Relaxed structures: IrCo5Al2

One point defect at a time was put into IrCo5Al2: Co-on-Al antisite (site 1 of 2); Al-on-Co antisite (site 1 of 3); Ir vacancy. The perfect cell has 32 atoms. Its lattice was held, and the atoms relaxed.

A neutral Co-on-Al antisite (site 1 of 2) in IrCo5Al2 (Amm2), 32-atom cell, spin-polarized, relaxed in r2SCAN:
{"group": "Cmm2", "cell": {"a": 8.422, "b": 10.002, "c": 9.06}, "sites": [["Al", "2a", 0, 0, 0.6671], ["Al", "4c", 0.25, 0.25, 0.8278], ["Al", "4d", 0.2493, 0, 0.3261], ["Al", "4e", 0, 0.2501, 0.1748], ["Co", "2b", 0, 0.5, 0.6678], ["Co", "4c", 0.25, 0.25, 0.3387], ["Co", "4d", 0.2418, 0.5, 0.8305], ["Co", "4e", 0, 0.1206, 0.9205], ["Co", "4e", 0, 0.1275, 0.4229], ["Co", "4e", 0, 0.3763, 0.4274], ["Co", "4e", 0, 0.3793, 0.9173], ["Co", "8f", 0.2443, 0.3807, 0.5753], ["Co", "8f", 0.2497, 0.1318, 0.0746], ["Ir", "2a", 0, 0, 0.1737], ["Ir", "2b", 0, 0.5, 0.173], ["Ir", "4e", 0, 0.249, 0.6735]]}

A neutral Co-on-Al antisite (site 1 of 2) in IrCo5Al2 (Amm2), 32-atom cell, spin-polarized, relaxed in PBEsol:
{"group": "Cmm2", "cell": {"a": 8.199, "b": 10.118, "c": 8.934}, "sites": [["Al", "2a", 0, 0, 0.6689], ["Al", "4c", 0.25, 0.25, 0.8339], ["Al", "4d", 0.2491, 0, 0.3336], ["Al", "4e", 0, 0.2503, 0.1705], ["Co", "2b", 0, 0.5, 0.6688], ["Co", "4c", 0.25, 0.25, 0.3383], ["Co", "4d", 0.2441, 0.5, 0.833], ["Co", "4e", 0, 0.1225, 0.9176], ["Co", "4e", 0, 0.1266, 0.4197], ["Co", "4e", 0, 0.3779, 0.4234], ["Co", "4e", 0, 0.3782, 0.9141], ["Co", "8f", 0.2461, 0.3788, 0.5795], ["Co", "8f", 0.2498, 0.1288, 0.0765], ["Ir", "2a", 0, 0, 0.1677], ["Ir", "2b", 0, 0.5, 0.1672], ["Ir", "4e", 0, 0.2513, 0.6673]]}

A neutral Al-on-Co antisite (site 1 of 3) in IrCo5Al2 (Amm2), 32-atom cell, spin-polarized, relaxed in r2SCAN:
32
Lattice="-4.2112 -5.001 0 4.2112 -5.001 0 0 0 9.06" pbc="T T T"
Co -0.001 -5.8 0.506
Co 0.001 -0.799 0.506
Co 0.001 -8.212 0.572
Co -0.001 -3.211 0.572
Al -2.106 -7.131 1.68
Al 2.106 -7.128 1.681
Ir -2.106 -4.628 1.685
Ir 2.106 -4.642 1.668
Co -0.025 -7.817 2.911
Al -0.004 -5.322 2.898
Co 0.025 -2.816 2.911
Al 0.004 -0.321 2.898
Al -2.106 -3.663 3.93
Co 2.106 -3.675 3.913
Co -2.106 -6.237 3.959
Co 2.106 -6.162 3.959
Co 0.003 -6.732 5.018
Co -0.003 -1.731 5.018
Co -0.054 -9.315 5.107
Co 0.054 -4.314 5.107
Al -2.106 -5.36 6.203
Al 2.106 -5.359 6.22
Ir -2.106 -2.859 6.199
Ir 2.106 -2.841 6.201
Al 0.001 -7.182 7.42
Al -0.001 -2.181 7.42
Co 0.012 -9.674 7.463
Co -0.012 -4.673 7.463
Co 2.106 -3.825 8.447
Co -2.106 -6.3 8.485
Co 2.106 -6.295 8.486
Co -2.106 -3.829 8.454

A neutral Al-on-Co antisite (site 1 of 3) in IrCo5Al2 (Amm2), 32-atom cell, spin-polarized, relaxed in PBEsol:
32
Lattice="-4.0994 -5.059 0 4.0994 -5.059 0 0 0 8.9338" pbc="T T T"
Co -0.002 -8.766 0.678
Co -0.01 -6.303 0.672
Co 0.002 -3.707 0.678
Co 0.01 -1.244 0.672
Al 2.05 -7.485 1.445
Al -2.05 -7.517 1.513
Ir 2.05 -4.986 1.483
Ir -2.05 -4.972 1.558
Co -0.023 -7.669 2.957
Al 0.04 -5.164 2.971
Co 0.023 -2.61 2.957
Al -0.04 -0.105 2.971
Co 2.05 -6.357 3.738
Co 2.05 -3.791 3.734
Co -2.05 -6.371 3.766
Al -2.05 -3.736 3.775
Co -0.006 -6.351 5.145
Co 0.006 -1.292 5.145
Co -0.017 -8.951 5.174
Co 0.017 -3.892 5.174
Al 2.05 -5.111 5.964
Ir -2.05 -2.58 5.986
Ir 2.05 -2.578 5.974
Al -2.05 -5.13 6.079
Co -0.021 -10.071 7.473
Al -0.005 -7.538 7.45
Co 0.021 -5.012 7.473
Al 0.005 -2.479 7.45
Co 2.05 -6.275 8.187
Co -2.05 -3.785 8.235
Co 2.05 -3.774 8.203
Co -2.05 -6.286 8.259

A neutral Ir vacancy in IrCo5Al2 (Amm2), 32-atom cell, spin-polarized, relaxed in r2SCAN:
{"group": "Cmm2", "cell": {"a": 8.422, "b": 10.002, "c": 9.06}, "sites": [["Al", "2a", 0, 0, 0.6792], ["Al", "2b", 0, 0.5, 0.6773], ["Al", "4c", 0.25, 0.25, 0.826], ["Al", "4d", 0.2313, 0.5, 0.3132], ["Al", "4e", 0, 0.2648, 0.1751], ["Co", "4c", 0.25, 0.25, 0.3257], ["Co", "4d", 0.244, 0, 0.8365], ["Co", "4e", 0, 0.1242, 0.9316], ["Co", "4e", 0, 0.1302, 0.4229], ["Co", "4e", 0, 0.3807, 0.4263], ["Co", "4e", 0, 0.3844, 0.9328], ["Co", "8f", 0.2497, 0.3826, 0.57], ["Co", "8f", 0.2497, 0.1275, 0.0706], ["Ir", "2a", 0, 0, 0.1804], ["Ir", "4e", 0, 0.2482, 0.6764]]}

A neutral Ir vacancy in IrCo5Al2 (Amm2), 32-atom cell, spin-polarized, relaxed in PBEsol:
{"group": "Cmm2", "cell": {"a": 8.199, "b": 10.118, "c": 8.934}, "sites": [["Al", "2a", 0, 0, 0.6718], ["Al", "2b", 0, 0.5, 0.6762], ["Al", "4c", 0.25, 0.25, 0.8322], ["Al", "4d", 0.2343, 0.5, 0.3199], ["Al", "4e", 0, 0.2589, 0.1735], ["Co", "4c", 0.25, 0.25, 0.3324], ["Co", "4d", 0.2466, 0, 0.8379], ["Co", "4e", 0, 0.1241, 0.4189], ["Co", "4e", 0, 0.1249, 0.9221], ["Co", "4e", 0, 0.377, 0.4225], ["Co", "4e", 0, 0.3813, 0.9318], ["Co", "8f", 0.2491, 0.3726, 0.0757], ["Co", "8f", 0.2493, 0.1193, 0.5722], ["Ir", "2a", 0, 0, 0.1696], ["Ir", "4e", 0, 0.2508, 0.6701]]}
